Relaxed structures: GaSe

Shear strain was applied to GaSe between [11-20] and [1-100]. The strain is the decrease of the right angle between them, in hundredths of a radian. Only the atoms relaxed in the strained cells.

GaSe (R3m), +1.5% shear strain between [11-20] and [1-100], relaxed in HSE06+D3 (VASP):
4
Lattice="-1.8558 3.2425 0 3.7604 0.0282 0 -0.0163 -2.1711 -8.17" pbc="T T T"
Ga 1.892 1.099 -5.803
Se 1.866 -1.072 -4.651
Se 1.884 1.1 -1.233
Ga 0.005 0 -0.081

GaSe (R3m), +1.5% shear strain between [11-20] and [1-100], relaxed in rVV10 (our DFT code):
4
Lattice="-1.8987 3.3176 0 3.8475 0.0289 0 -0.0167 -2.2213 -7.9957" pbc="T T T"
Ga 1.935 1.125 -5.639
Se 1.909 -1.096 -4.46
Se 1.929 1.125 -1.297
Ga 0.006 0 -0.121

GaSe (R3m), +1.5% shear strain between [11-20] and [1-100], relaxed in r2SCAN+D3(BJ) (our DFT code):
4
Lattice="-1.8532 3.238 0 3.7552 0.0282 0 -0.0163 -2.1681 -8.0355" pbc="T T T"
Ga 1.889 1.098 -5.697
Se 1.863 -1.07 -4.543
Se 1.882 1.098 -1.244
Ga 0.006 0 -0.091

GaSe (R3m), +1.5% shear strain between [11-20] and [1-100], relaxed in SCAN+rVV10 (VASP):
4
Lattice="-1.8556 3.2422 0 3.7601 0.0282 0 -0.0163 -2.1709 -7.9709" pbc="T T T"
Ga 1.899 1.096 -5.64
Se 1.873 -1.076 -4.486
Se 1.88 1.102 -1.257
Ga -0.004 0.006 -0.098

GaSe (R3m), +1.5% shear strain between [11-20] and [1-100], relaxed in LDA (CP2K):
4
Lattice="-1.8398 3.2146 0 3.7281 0.028 0 -0.0161 -2.1524 -7.8737" pbc="T T T"
Ga 1.876 1.09 -5.568
Se 1.85 -1.062 -4.403
Se 1.869 1.09 -1.267
Ga 0.006 0 -0.103

GaSe (R3m), +3% shear strain between [11-20] and [1-100], relaxed in HSE06+D3 (VASP):
4
Lattice="-1.8313 3.2284 0 3.7604 0.0564 0 -0.0326 -2.1711 -8.17" pbc="T T T"
Ga 1.904 1.113 -5.802
Se 1.853 -1.057 -4.65
Se 1.889 1.114 -1.234
Ga 0.011 0 -0.082

GaSe (R3m), +3% shear strain between [11-20] and [1-100], relaxed in rVV10 (our DFT code):
4
Lattice="-1.8738 3.3032 0 3.8475 0.0577 0 -0.0333 -2.2213 -7.9957" pbc="T T T"
Ga 1.947 1.139 -5.639
Se 1.894 -1.081 -4.46
Se 1.935 1.14 -1.297
Ga 0.012 0 -0.121

GaSe (R3m), +3% shear strain between [11-20] and [1-100], relaxed in r2SCAN+D3(BJ) (our DFT code):
4
Lattice="-1.8288 3.2239 0 3.7552 0.0563 0 -0.0325 -2.1681 -8.0355" pbc="T T T"
Ga 1.901 1.112 -5.697
Se 1.849 -1.056 -4.543
Se 1.887 1.112 -1.244
Ga 0.012 0 -0.091

GaSe (R3m), +3% shear strain between [11-20] and [1-100], relaxed in SCAN+rVV10 (VASP):
4
Lattice="-1.8312 3.2281 0 3.7601 0.0564 0 -0.0326 -2.1709 -7.9709" pbc="T T T"
Ga 1.911 1.111 -5.643
Se 1.857 -1.06 -4.487
Se 1.884 1.116 -1.255
Ga 0.005 0.003 -0.096

GaSe (R3m), +3% shear strain between [11-20] and [1-100], relaxed in LDA (CP2K):
4
Lattice="-1.8156 3.2006 0 3.7281 0.0559 0 -0.0323 -2.1524 -7.8737" pbc="T T T"
Ga 1.888 1.104 -5.568
Se 1.835 -1.048 -4.403
Se 1.873 1.104 -1.267
Ga 0.012 -0.001 -0.103

GaSe (R3m), +4.5% shear strain between [11-20] and [1-100], relaxed in HSE06+D3 (VASP):
4
Lattice="-1.8069 3.2143 0 3.7604 0.0846 0 -0.0488 -2.1711 -8.17" pbc="T T T"
Ga 1.917 1.127 -5.802
Se 1.839 -1.043 -4.65
Se 1.893 1.129 -1.234
Ga 0.016 0 -0.082

GaSe (R3m), +4.5% shear strain between [11-20] and [1-100], relaxed in rVV10 (our DFT code):
4
Lattice="-1.8488 3.2887 0 3.8475 0.0866 0 -0.05 -2.2213 -7.9957" pbc="T T T"
Ga 1.958 1.154 -5.639
Se 1.879 -1.067 -4.46
Se 1.941 1.154 -1.297
Ga 0.019 -0.001 -0.121

GaSe (R3m), +4.5% shear strain between [11-20] and [1-100], relaxed in r2SCAN+D3(BJ) (our DFT code):
4
Lattice="-1.8044 3.2098 0 3.7552 0.0845 0 -0.0488 -2.1681 -8.0355" pbc="T T T"
Ga 1.913 1.126 -5.697
Se 1.835 -1.041 -4.543
Se 1.892 1.127 -1.244
Ga 0.018 -0.001 -0.091

GaSe (R3m), +4.5% shear strain between [11-20] and [1-100], relaxed in LDA (GPAW):
4
Lattice="-1.7904 3.1849 0 3.726 0.0838 0 -0.0484 -2.1512 -7.8169" pbc="T T T"
Ga 1.898 1.117 -5.517
Se 1.818 -1.033 -4.347
Se 1.877 1.118 -1.282
Ga 0.02 -0.001 -0.113

GaSe (R3m), +4.5% shear strain between [11-20] and [1-100], relaxed in SCAN+rVV10 (VASP):
4
Lattice="-1.8068 3.214 0 3.7601 0.0846 0 -0.0488 -2.1709 -7.9709" pbc="T T T"
Ga 1.92 1.125 -5.642
Se 1.838 -1.046 -4.488
Se 1.891 1.13 -1.255
Ga 0.016 0.004 -0.097
